Crystal record: CTi2O6 (C222)

CTi2O6 was built from GeSi2O6 (C222; itself made from SiO2 by substitution) by replacing Si by Ti, then replacing Ge by C.

The geometry is from PBE (VASP, 520 eV cutoff) under symmetry constraints. Single-point runs followed with the hybrid PBE0 (VASP). Values from the machine-learned potential SevenNet-0 follow a separate relaxation.

A machine-learned potential finds that this structure, once disturbed, distorts and gains at least 9 meV per atom. The formation energy's elemental references include diamond-cubic C.

Property | Method and value
Band gap (eV) | PBE gives 3.10, PBE0 gives 5.48
Formation energy (eV/atom) | PBE gives −2.337, SevenNet-0 gives −2.383
Volume per atom (Å³) | PBE gives 15.42, SevenNet-0 gives 15.42
Bulk modulus (GPa) | SevenNet-0 gives 94
Mean electronic permittivity | PBE gives 3.76
Highest TO phonon at Γ (cm⁻¹) | PBE gives 1109, SevenNet-0 gives 1167

In PBE the gap is direct; the valence edge is mainly O p; the conduction edge is mainly Ti d.

At 0 K, PBE finds it unstable, with imaginary vibration at the zone centre (down to 71i cm⁻¹).

data_CTi2O6
_symmetry_space_group_name_H-M 'C222'
_symmetry_Int_Tables_number 21
_cell_length_a 5.482
_cell_length_b 8.752
_cell_length_c 5.784
_cell_angle_alpha 90
_cell_angle_beta 90
_cell_angle_gamma 90
loop_
_atom_site_label
_atom_site_fract_x
_atom_site_fract_y
_atom_site_fract_z
O1 0.3514 0.0901 0.1385
O2 0 0.1913 0.5
Ti1 0.25 0.25 0.3141
C1 0 0.5 0

Ti has 4 O at 1.82 Å; C has 4 O at 1.39 Å.

Computing times, on virtual CPUs of a shared server
Method | k-points | One run
PBE (VASP) | 5×5×4 | 2 min on 1 CPU
r2SCAN (VASP) | 5×5×4 | 4.9 min on 1 CPU
PBE0 (VASP) | 3×3×2 | 5.7 min on 2 CPUs
SevenNet-0 | n/a | under 1 s on 1 CPU
One run is the wall time to compute the 9-atom cell from scratch, at fixed geometry with those k-points, plus any analysis of its bands, orbitals and charges, which differs between methods.